Relaxed structures: ScPdAu4

The outermost plane of Au on both faces of a (010) film of ScPdAu4 was replaced by Cu, Zn or Ag. The film has 12 atoms in its cell. They relaxed, at the in-plane lattice that an earlier step gave it.

A (010) film of ScPdAu4, about 9 Å thick (on the ordered crystal's own axes), relaxed in PBEsol:
12
Lattice="5.0076 -0.004 0 -1.8962 4.6642 0 0 0 20.1765" pbc="T T F"
Au 0 0 6.532
Au 1.556 2.33 6.587
Pd 2.504 -0.002 7.793
Sc -0.948 2.332 7.96
Au 0 0 9.363
Au 1.556 2.33 9.444
Au 2.504 -0.002 10.733
Au -0.948 2.332 10.813
Sc 0 0 12.217
Pd 1.556 2.33 12.384
Au 2.504 -0.002 13.589
Au -0.948 2.332 13.644

A (010) film of ScPdAu4, about 9 Å thick (on the ordered crystal's own axes), with Cu for the outermost Au, relaxed in PBEsol:
12
Lattice="5.0076 -0.004 0 -1.8962 4.6642 0 0 0 20.1128" pbc="T T F"
Cu 0 0 6.709
Cu 1.556 2.33 6.816
Pd 2.504 -0.002 7.655
Sc -0.948 2.332 7.993
Au 0 0 9.273
Au 1.556 2.33 9.407
Au 2.504 -0.002 10.706
Au -0.948 2.332 10.84
Sc 0 0 12.12
Pd 1.556 2.33 12.458
Cu 2.504 -0.002 13.297
Cu -0.948 2.332 13.404

A (010) film of ScPdAu4, about 9 Å thick (on the ordered crystal's own axes), with Zn for the outermost Au, relaxed in PBEsol:
12
Lattice="5.0076 -0.004 0 -1.8962 4.6642 0 0 0 20.1128" pbc="T T F"
Zn 0 0 6.561
Zn 1.556 2.33 6.65
Pd 2.504 -0.002 7.493
Sc -0.948 2.332 8.069
Au 0 0 9.211
Au 1.556 2.33 9.429
Au 2.504 -0.002 10.684
Au -0.948 2.332 10.902
Sc 0 0 12.044
Pd 1.556 2.33 12.619
Zn 2.504 -0.002 13.463
Zn -0.948 2.332 13.552

A (010) film of ScPdAu4, about 9 Å thick (on the ordered crystal's own axes), with Ag for the outermost Au, relaxed in PBEsol:
12
Lattice="5.0076 -0.004 0 -1.8962 4.6642 0 0 0 20.1128" pbc="T T F"
Ag 0 0 6.439
Ag 1.556 2.33 6.524
Pd 2.504 -0.002 7.745
Sc -0.948 2.332 8.031
Au 0 0 9.264
Au 1.556 2.33 9.383
Au 2.504 -0.002 10.73
Au -0.948 2.332 10.849
Sc 0 0 12.082
Pd 1.556 2.33 12.368
Ag 2.504 -0.002 13.589
Ag -0.948 2.332 13.673
